Relaxed structures: HfWSi

One point defect at a time was put into HfWSi: Si vacancy; Hf vacancy; W vacancy. The perfect cell has 24 atoms. Its lattice was held, and the atoms relaxed.

A neutral Si vacancy in HfWSi (Pnma), 24-atom cell, relaxed in r2SCAN:
23
Lattice="0 -6.9971 0 6.9113 -3.4985 0 0 3.4985 8.1583" pbc="T T T"
W 4.354 -6.122 0.478
W 4.362 -2.624 0.503
Si 1.743 -6.122 1.147
Si 1.791 -2.624 1.178
Hf 6.582 -7.831 1.382
Hf 6.582 -4.414 1.382
Hf 3.225 -4.431 2.714
Hf 3.225 -0.817 2.714
Si 5.232 -2.624 2.939
W 0.898 -2.624 3.598
W 0.903 0.875 3.602
W 6.002 -7.814 4.535
W 6.002 -4.431 4.535
Si 1.691 -4.365 5.218
Si 1.691 -0.882 5.218
Hf 3.775 -2.624 5.417
Hf 3.752 -6.122 5.471
Hf 0.277 -2.624 6.804
Hf 0.29 0.875 6.776
Si 5.14 -4.375 7.012
Si 5.14 -0.873 7.012
W 2.527 -4.373 7.667
W 2.527 -0.875 7.667

A neutral Si vacancy in HfWSi (Pnma), 24-atom cell, relaxed in PBEsol:
23
Lattice="0 -6.9448 0 6.8872 -3.4724 0 0 3.4724 8.1322" pbc="T T T"
W 4.347 -6.077 0.495
W 4.347 -2.604 0.505
Si 1.734 -6.077 1.149
Si 1.783 -2.604 1.17
Hf 6.559 -7.774 1.374
Hf 6.559 -4.379 1.374
Hf 3.21 -4.397 2.71
Hf 3.21 -0.812 2.71
Si 5.209 -2.604 2.928
W 0.891 -2.604 3.578
W 0.893 0.868 3.588
W 5.974 -7.746 4.519
W 5.974 -4.408 4.519
Si 1.686 -4.332 5.201
Si 1.686 -0.877 5.201
Hf 3.766 -2.604 5.396
Hf 3.739 -6.077 5.452
Hf 0.279 -2.604 6.784
Hf 0.293 0.868 6.756
Si 5.127 -4.339 6.987
Si 5.127 -0.869 6.987
W 2.523 -4.335 7.64
W 2.523 -0.874 7.64

A neutral Hf vacancy in HfWSi (Pnma), 24-atom cell, relaxed in r2SCAN:
23
Lattice="0 -6.9971 0 6.9113 -3.4985 0 0 3.4985 8.1583" pbc="T T T"
W 4.407 -6.122 0.475
W 4.349 -2.624 0.517
Si 1.786 -6.122 1.131
Si 1.771 -2.624 1.164
Hf 6.624 -7.875 1.349
Hf 6.624 -4.37 1.349
Hf 3.176 -4.392 2.738
Hf 3.176 -0.856 2.738
Si 5.259 -6.122 2.95
Si 5.213 -2.624 2.967
W 0.941 -2.624 3.633
W 0.87 0.875 3.572
W 6.02 -7.864 4.573
W 6.02 -4.381 4.573
Si 1.759 -4.494 5.227
Si 1.759 -0.753 5.227
Hf 3.742 -2.624 5.444
Hf 0.303 -2.624 6.76
Hf 0.236 0.875 6.843
Si 5.045 -4.47 6.937
Si 5.045 -0.778 6.937
W 2.532 -4.384 7.681
W 2.532 -0.864 7.681

A neutral Hf vacancy in HfWSi (Pnma), 24-atom cell, relaxed in PBEsol:
23
Lattice="0 -6.9448 0 6.8872 -3.4724 0 0 3.4724 8.1322" pbc="T T T"
W 4.391 -6.077 0.473
W 4.333 -2.604 0.526
Si 1.777 -6.077 1.127
Si 1.758 -2.604 1.167
Hf 6.596 -7.818 1.342
Hf 6.596 -4.336 1.342
Hf 3.162 -4.36 2.732
Hf 3.162 -0.849 2.732
Si 5.235 -6.077 2.933
Si 5.191 -2.604 2.959
W 0.939 -2.604 3.624
W 0.864 0.868 3.552
W 6.001 -7.8 4.562
W 6.001 -4.353 4.562
Si 1.766 -4.473 5.212
Si 1.766 -0.736 5.212
Hf 3.73 -2.604 5.426
Hf 0.311 -2.604 6.738
Hf 0.229 0.868 6.822
Si 5.028 -4.447 6.911
Si 5.028 -0.762 6.911
W 2.524 -4.356 7.653
W 2.524 -0.853 7.653

A neutral W vacancy in HfWSi (Pnma), 24-atom cell, relaxed in r2SCAN:
23
Lattice="0 -6.9971 0 6.9113 -3.4985 0 0 3.4985 8.1583" pbc="T T T"
W 4.347 -2.624 0.476
Si 1.766 -6.122 1.09
Si 1.736 -2.624 1.095
Hf 6.593 -7.872 1.351
Hf 6.593 -4.373 1.351
Hf 3.153 -4.364 2.694
Hf 3.153 -0.884 2.694
Si 5.221 -2.624 2.932
Si 5.221 -6.122 2.951
W 0.917 -2.624 3.576
W 0.926 0.875 3.556
W 5.999 -7.872 4.591
W 5.999 -4.373 4.591
Si 1.688 -4.376 5.219
Si 1.688 -0.872 5.219
Hf 3.727 -2.624 5.429
Hf 3.803 -6.122 5.462
Hf 0.239 -2.624 6.799
Hf 0.369 0.875 6.789
Si 5.127 -4.263 7.101
Si 5.127 -0.985 7.101
W 2.585 -4.366 7.668
W 2.585 -0.882 7.668

A neutral W vacancy in HfWSi (Pnma), 24-atom cell, relaxed in PBEsol:
23
Lattice="0 -6.9448 0 6.8872 -3.4724 0 0 3.4724 8.1322" pbc="T T T"
W 4.334 -2.604 0.476
Si 1.759 -6.077 1.095
Si 1.729 -2.604 1.091
Hf 6.57 -7.814 1.347
Hf 6.57 -4.339 1.347
Hf 3.14 -4.332 2.686
Hf 3.14 -0.876 2.686
Si 5.196 -6.077 2.931
Si 5.2 -2.604 2.921
W 0.92 0.868 3.542
W 0.91 -2.604 3.559
W 5.978 -7.812 4.58
W 5.978 -4.342 4.58
Si 1.685 -4.343 5.204
Si 1.685 -0.866 5.204
Hf 3.792 -6.077 5.447
Hf 3.715 -2.604 5.404
Hf 0.234 -2.604 6.779
Hf 0.375 0.868 6.764
Si 5.11 -4.215 7.084
Si 5.11 -0.994 7.084
W 2.578 -4.327 7.64
W 2.578 -0.882 7.64
